Relaxed structures: PrBi2O4I

One point defect at a time was put into PrBi2O4I: O vacancy; Pr vacancy. The perfect cell has 32 atoms. Its lattice was held, and the atoms relaxed.

PrBi2O4I (P4/mmm), spin-polarized, relaxed in PBEsol:
{"group": "P4/mmm", "cell": {"a": 3.96, "c": 9.444}, "sites": [["Bi", "2h", 0.5, 0.5, 0.2649], ["I", "1b", 0, 0, 0.5], ["O", "4i", 0, 0.5, 0.1503], ["Pr", "1a", 0, 0, 0]]}

A neutral O vacancy in PrBi2O4I (P4/mmm), 32-atom cell, spin-polarized, relaxed in PBEsol:
{"group": "Imm2", "cell": {"a": 7.921, "b": 7.921, "c": 18.889}, "sites": [["Bi", "4d", 0, 0.237, 0.3785], ["Bi", "4d", 0, 0.2476, 0.1189], ["Bi", "4d", 0, 0.2481, 0.6165], ["Bi", "4d", 0, 0.2487, 0.8834], ["I", "4c", 0.2478, 0, 0.0037], ["I", "4c", 0.2482, 0, 0.4992], ["O", "2a", 0, 0, 0.1819], ["O", "2a", 0, 0, 0.6745], ["O", "2a", 0, 0, 0.826], ["O", "2b", 0, 0.5, 0.1739], ["O", "2b", 0, 0.5, 0.3217], ["O", "2b", 0, 0.5, 0.6751], ["O", "2b", 0, 0.5, 0.8263], ["O", "8e", 0.2436, 0.2529, 0.8239], ["O", "8e", 0.248, 0.2498, 0.6749], ["Pr", "4c", 0.2423, 0.5, 0.7495], ["Pr", "4c", 0.2484, 0.5, 0.2503]]}
